Relaxed structures: YSc2In3N6

One point defect at a time was put into YSc2In3N6: Sc vacancy (site 1 of 2); In-on-Y antisite; Sc-on-In antisite (site 1 of 3). The perfect cell has 48 atoms. Its lattice was held, and the atoms relaxed.

YSc2In3N6 (P4mm), relaxed in r2SCAN:
{"group": "P4mm", "cell": {"a": 3.299, "c": 13.893}, "sites": [["In", "1a", 0, 0, 0.3286], ["In", "1a", 0, 0, 0.9954], ["In", "1b", 0.5, 0.5, 0.1617], ["N", "1a", 0, 0, 0.1634], ["N", "1a", 0, 0, 0.5105], ["N", "1a", 0, 0, 0.8305], ["N", "1b", 0.5, 0.5, 0.3283], ["N", "1b", 0.5, 0.5, 0.676], ["N", "1b", 0.5, 0.5, 0.9966], ["Sc", "1a", 0, 0, 0.6741], ["Sc", "1b", 0.5, 0.5, 0.8324], ["Y", "1b", 0.5, 0.5, 0.5026]]}

YSc2In3N6 (P4mm), relaxed in PBEsol:
{"group": "P4mm", "cell": {"a": 3.282, "c": 13.843}, "sites": [["In", "1a", 0, 0, 0.1617], ["In", "1b", 0.5, 0.5, 0.3293], ["In", "1b", 0.5, 0.5, 0.9946], ["N", "1a", 0, 0, 0.3291], ["N", "1a", 0, 0, 0.6757], ["N", "1a", 0, 0, 0.9961], ["N", "1b", 0.5, 0.5, 0.1637], ["N", "1b", 0.5, 0.5, 0.5119], ["N", "1b", 0.5, 0.5, 0.8296], ["Sc", "1a", 0, 0, 0.8316], ["Sc", "1b", 0.5, 0.5, 0.6737], ["Y", "1a", 0, 0, 0.5029]]}

YSc2In3N6 (P4mm), relaxed in r2SCAN+D3(BJ)-ATM:
{"group": "P4mm", "cell": {"a": 3.291, "c": 13.859}, "sites": [["In", "1a", 0, 0, 0.3288], ["In", "1a", 0, 0, 0.9955], ["In", "1b", 0.5, 0.5, 0.1617], ["N", "1a", 0, 0, 0.1634], ["N", "1a", 0, 0, 0.5103], ["N", "1a", 0, 0, 0.8305], ["N", "1b", 0.5, 0.5, 0.3283], ["N", "1b", 0.5, 0.5, 0.6759], ["N", "1b", 0.5, 0.5, 0.9966], ["Sc", "1a", 0, 0, 0.674], ["Sc", "1b", 0.5, 0.5, 0.8325], ["Y", "1b", 0.5, 0.5, 0.5025]]}

A neutral Sc vacancy (site 1 of 2) in YSc2In3N6 (P4mm), 48-atom cell, spin-polarized, relaxed in r2SCAN:
{"group": "I4mm", "cell": {"a": 6.598, "c": 27.785}, "sites": [["In", "2a", 0, 0, 0.1673], ["In", "2a", 0, 0, 0.6701], ["In", "4b", 0, 0.5, 0.1694], ["In", "8c", 0.2448, 0.2448, 0.255], ["In", "8c", 0.2499, 0.2499, 0.5847], ["N", "2a", 0, 0, 0.0863], ["N", "2a", 0, 0, 0.2453], ["N", "2a", 0, 0, 0.4167], ["N", "2a", 0, 0, 0.5855], ["N", "2a", 0, 0, 0.7505], ["N", "2a", 0, 0, 0.9133], ["N", "4b", 0, 0.5, 0.0862], ["N", "4b", 0, 0.5, 0.2517], ["N", "4b", 0, 0.5, 0.4117], ["N", "8c", 0.2345, 0.2345, 0.8352], ["N", "8c", 0.248, 0.248, 0.6679], ["N", "8c", 0.2499, 0.2499, 0.4964], ["Sc", "2a", 0, 0, 0.8332], ["Sc", "4b", 0, 0.5, 0.3337], ["Sc", "8c", 0.248, 0.248, 0.4106], ["Y", "2a", 0, 0, 0.4997], ["Y", "2a", 0, 0, 0.9972], ["Y", "4b", 0, 0.5, 0.4978]]}

A neutral Sc vacancy (site 1 of 2) in YSc2In3N6 (P4mm), 48-atom cell, spin-polarized, relaxed in PBEsol (doubtful):
{"group": "I4mm", "cell": {"a": 6.565, "c": 27.687}, "sites": [["In", "2a", 0, 0, 0.1673], ["In", "2a", 0, 0, 0.6699], ["In", "4b", 0, 0.5, 0.1693], ["In", "8c", 0.2447, 0.2447, 0.2554], ["In", "8c", 0.2499, 0.2499, 0.0842], ["N", "2a", 0, 0, 0.0857], ["N", "2a", 0, 0, 0.2456], ["N", "2a", 0, 0, 0.4172], ["N", "2a", 0, 0, 0.5856], ["N", "2a", 0, 0, 0.7508], ["N", "2a", 0, 0, 0.9133], ["N", "4b", 0, 0.5, 0.0857], ["N", "4b", 0, 0.5, 0.2519], ["N", "4b", 0, 0.5, 0.4118], ["N", "8c", 0.234, 0.234, 0.8356], ["N", "8c", 0.248, 0.248, 0.6677], ["N", "8c", 0.2499, 0.2499, 0.9956], ["Sc", "2a", 0, 0, 0.8341], ["Sc", "4b", 0, 0.5, 0.3341], ["Sc", "8c", 0.2454, 0.2454, 0.4111], ["Y", "2a", 0, 0, 0.4992], ["Y", "2a", 0, 0, 0.9967], ["Y", "4b", 0, 0.5, 0.4978]]}

A neutral Sc vacancy (site 1 of 2) in YSc2In3N6 (P4mm), 48-atom cell, spin-polarized, relaxed in r2SCAN+D3(BJ)-ATM:
{"group": "I4mm", "cell": {"a": 6.581, "c": 27.719}, "sites": [["In", "2a", 0, 0, 0.1673], ["In", "2a", 0, 0, 0.6701], ["In", "4b", 0, 0.5, 0.1693], ["In", "8c", 0.2448, 0.2448, 0.255], ["In", "8c", 0.2499, 0.2499, 0.5847], ["N", "2a", 0, 0, 0.0862], ["N", "2a", 0, 0, 0.2455], ["N", "2a", 0, 0, 0.4166], ["N", "2a", 0, 0, 0.5855], ["N", "2a", 0, 0, 0.7505], ["N", "2a", 0, 0, 0.9134], ["N", "4b", 0, 0.5, 0.0862], ["N", "4b", 0, 0.5, 0.2517], ["N", "4b", 0, 0.5, 0.4117], ["N", "8c", 0.2348, 0.2348, 0.8352], ["N", "8c", 0.2481, 0.2481, 0.6679], ["N", "8c", 0.2499, 0.2499, 0.4964], ["Sc", "2a", 0, 0, 0.8332], ["Sc", "4b", 0, 0.5, 0.3337], ["Sc", "8c", 0.2479, 0.2479, 0.4107], ["Y", "2a", 0, 0, 0.4997], ["Y", "2a", 0, 0, 0.9972], ["Y", "4b", 0, 0.5, 0.4979]]}

A neutral In-on-Y antisite in YSc2In3N6 (P4mm), 48-atom cell, relaxed in r2SCAN:
{"group": "I4mm", "cell": {"a": 6.598, "c": 27.785}, "sites": [["In", "2a", 0, 0, 0.1685], ["In", "2a", 0, 0, 0.4959], ["In", "2a", 0, 0, 0.6691], ["In", "4b", 0, 0.5, 0.1689], ["In", "8c", 0.2487, 0.2487, 0.585], ["In", "8c", 0.2499, 0.2499, 0.7522], ["N", "2a", 0, 0, 0.0859], ["N", "2a", 0, 0, 0.2516], ["N", "2a", 0, 0, 0.4116], ["N", "2a", 0, 0, 0.5826], ["N", "2a", 0, 0, 0.7521], ["N", "2a", 0, 0, 0.9126], ["N", "4b", 0, 0.5, 0.086], ["N", "4b", 0, 0.5, 0.2519], ["N", "4b", 0, 0.5, 0.4126], ["N", "8c", 0.2489, 0.2489, 0.6682], ["N", "8c", 0.2496, 0.2496, 0.4957], ["N", "8c", 0.25, 0.25, 0.8351], ["Sc", "2a", 0, 0, 0.3338], ["Sc", "2a", 0, 0, 0.834], ["Sc", "4b", 0, 0.5, 0.3339], ["Sc", "8c", 0.2494, 0.2494, 0.4134], ["Y", "2a", 0, 0, 0.9988], ["Y", "4b", 0, 0.5, 0.4995]]}

A neutral In-on-Y antisite in YSc2In3N6 (P4mm), 48-atom cell, relaxed in PBEsol:
{"group": "I4mm", "cell": {"a": 6.565, "c": 27.687}, "sites": [["In", "2a", 0, 0, 0.1685], ["In", "2a", 0, 0, 0.4953], ["In", "2a", 0, 0, 0.6692], ["In", "4b", 0, 0.5, 0.1689], ["In", "8c", 0.2488, 0.2488, 0.5846], ["In", "8c", 0.2499, 0.2499, 0.7526], ["N", "2a", 0, 0, 0.0857], ["N", "2a", 0, 0, 0.2517], ["N", "2a", 0, 0, 0.4114], ["N", "2a", 0, 0, 0.5817], ["N", "2a", 0, 0, 0.7523], ["N", "2a", 0, 0, 0.9126], ["N", "4b", 0, 0.5, 0.0857], ["N", "4b", 0, 0.5, 0.2522], ["N", "4b", 0, 0.5, 0.4127], ["N", "8c", 0.2488, 0.2488, 0.6681], ["N", "8c", 0.2494, 0.2494, 0.995], ["N", "8c", 0.2499, 0.2499, 0.8355], ["Sc", "2a", 0, 0, 0.3342], ["Sc", "2a", 0, 0, 0.8344], ["Sc", "4b", 0, 0.5, 0.3344], ["Sc", "8c", 0.2496, 0.2496, 0.4136], ["Y", "2a", 0, 0, 0.9987], ["Y", "4b", 0, 0.5, 0.4995]]}

A neutral In-on-Y antisite in YSc2In3N6 (P4mm), 48-atom cell, relaxed in r2SCAN+D3(BJ)-ATM:
{"group": "I4mm", "cell": {"a": 6.581, "c": 27.719}, "sites": [["In", "2a", 0, 0, 0.1685], ["In", "2a", 0, 0, 0.4959], ["In", "2a", 0, 0, 0.669], ["In", "4b", 0, 0.5, 0.1688], ["In", "8c", 0.2487, 0.2487, 0.5849], ["In", "8c", 0.2499, 0.2499, 0.7522], ["N", "2a", 0, 0, 0.0859], ["N", "2a", 0, 0, 0.2516], ["N", "2a", 0, 0, 0.4117], ["N", "2a", 0, 0, 0.5826], ["N", "2a", 0, 0, 0.752], ["N", "2a", 0, 0, 0.9126], ["N", "4b", 0, 0.5, 0.086], ["N", "4b", 0, 0.5, 0.2519], ["N", "4b", 0, 0.5, 0.4126], ["N", "8c", 0.249, 0.249, 0.6682], ["N", "8c", 0.2496, 0.2496, 0.4957], ["N", "8c", 0.25, 0.25, 0.8351], ["Sc", "2a", 0, 0, 0.3338], ["Sc", "2a", 0, 0, 0.834], ["Sc", "4b", 0, 0.5, 0.3339], ["Sc", "8c", 0.2494, 0.2494, 0.4134], ["Y", "2a", 0, 0, 0.9988], ["Y", "4b", 0, 0.5, 0.4996]]}

A neutral Sc-on-In antisite (site 1 of 3) in YSc2In3N6 (P4mm), 48-atom cell, relaxed in r2SCAN:
{"group": "I4mm", "cell": {"a": 6.598, "c": 27.785}, "sites": [["In", "2a", 0, 0, 0.336], ["In", "2a", 0, 0, 0.5026], ["In", "2a", 0, 0, 0.8364], ["In", "4b", 0, 0.5, 0.0026], ["In", "4b", 0, 0.5, 0.3357], ["In", "8c", 0.2497, 0.2497, 0.9195], ["N", "2a", 0, 0, 0.0821], ["N", "2a", 0, 0, 0.2443], ["N", "2a", 0, 0, 0.4191], ["N", "2a", 0, 0, 0.5845], ["N", "2a", 0, 0, 0.7444], ["N", "2a", 0, 0, 0.9185], ["N", "4b", 0, 0.5, 0.0848], ["N", "4b", 0, 0.5, 0.245], ["N", "4b", 0, 0.5, 0.4187], ["N", "8c", 0.246, 0.246, 0.0022], ["N", "8c", 0.2494, 0.2494, 0.1618], ["N", "8c", 0.2496, 0.2496, 0.3361], ["Sc", "2a", 0, 0, 0.0016], ["Sc", "2a", 0, 0, 0.1627], ["Sc", "2a", 0, 0, 0.6626], ["Sc", "4b", 0, 0.5, 0.1627], ["Sc", "8c", 0.2497, 0.2497, 0.0834], ["Y", "8c", 0.25, 0.25, 0.2486]]}

A neutral Sc-on-In antisite (site 1 of 3) in YSc2In3N6 (P4mm), 48-atom cell, relaxed in PBEsol:
{"group": "I4mm", "cell": {"a": 6.565, "c": 27.687}, "sites": [["In", "2a", 0, 0, 0.3356], ["In", "2a", 0, 0, 0.5031], ["In", "2a", 0, 0, 0.8361], ["In", "4b", 0, 0.5, 0.003], ["In", "4b", 0, 0.5, 0.3354], ["In", "8c", 0.2496, 0.2496, 0.9196], ["N", "2a", 0, 0, 0.0822], ["N", "2a", 0, 0, 0.2436], ["N", "2a", 0, 0, 0.419], ["N", "2a", 0, 0, 0.585], ["N", "2a", 0, 0, 0.7437], ["N", "2a", 0, 0, 0.9183], ["N", "4b", 0, 0.5, 0.0852], ["N", "4b", 0, 0.5, 0.2443], ["N", "4b", 0, 0.5, 0.4186], ["N", "8c", 0.2454, 0.2454, 0.0025], ["N", "8c", 0.2493, 0.2493, 0.1619], ["N", "8c", 0.2495, 0.2495, 0.3357], ["Sc", "2a", 0, 0, 0.002], ["Sc", "2a", 0, 0, 0.1628], ["Sc", "2a", 0, 0, 0.6628], ["Sc", "4b", 0, 0.5, 0.1628], ["Sc", "8c", 0.2497, 0.2497, 0.0837], ["Y", "8c", 0.25, 0.25, 0.2484]]}

A neutral Sc-on-In antisite (site 1 of 3) in YSc2In3N6 (P4mm), 48-atom cell, relaxed in r2SCAN+D3(BJ)-ATM:
{"group": "I4mm", "cell": {"a": 6.581, "c": 27.719}, "sites": [["In", "2a", 0, 0, 0.3359], ["In", "2a", 0, 0, 0.5026], ["In", "2a", 0, 0, 0.8362], ["In", "4b", 0, 0.5, 0.0026], ["In", "4b", 0, 0.5, 0.3356], ["In", "8c", 0.2497, 0.2497, 0.9195], ["N", "2a", 0, 0, 0.0821], ["N", "2a", 0, 0, 0.2444], ["N", "2a", 0, 0, 0.419], ["N", "2a", 0, 0, 0.5845], ["N", "2a", 0, 0, 0.7445], ["N", "2a", 0, 0, 0.9185], ["N", "4b", 0, 0.5, 0.0848], ["N", "4b", 0, 0.5, 0.2451], ["N", "4b", 0, 0.5, 0.4186], ["N", "8c", 0.2461, 0.2461, 0.0021], ["N", "8c", 0.2494, 0.2494, 0.1619], ["N", "8c", 0.2496, 0.2496, 0.3361], ["Sc", "2a", 0, 0, 0.0016], ["Sc", "2a", 0, 0, 0.1627], ["Sc", "2a", 0, 0, 0.6627], ["Sc", "4b", 0, 0.5, 0.1627], ["Sc", "8c", 0.2497, 0.2497, 0.0834], ["Y", "8c", 0.25, 0.25, 0.2487]]}
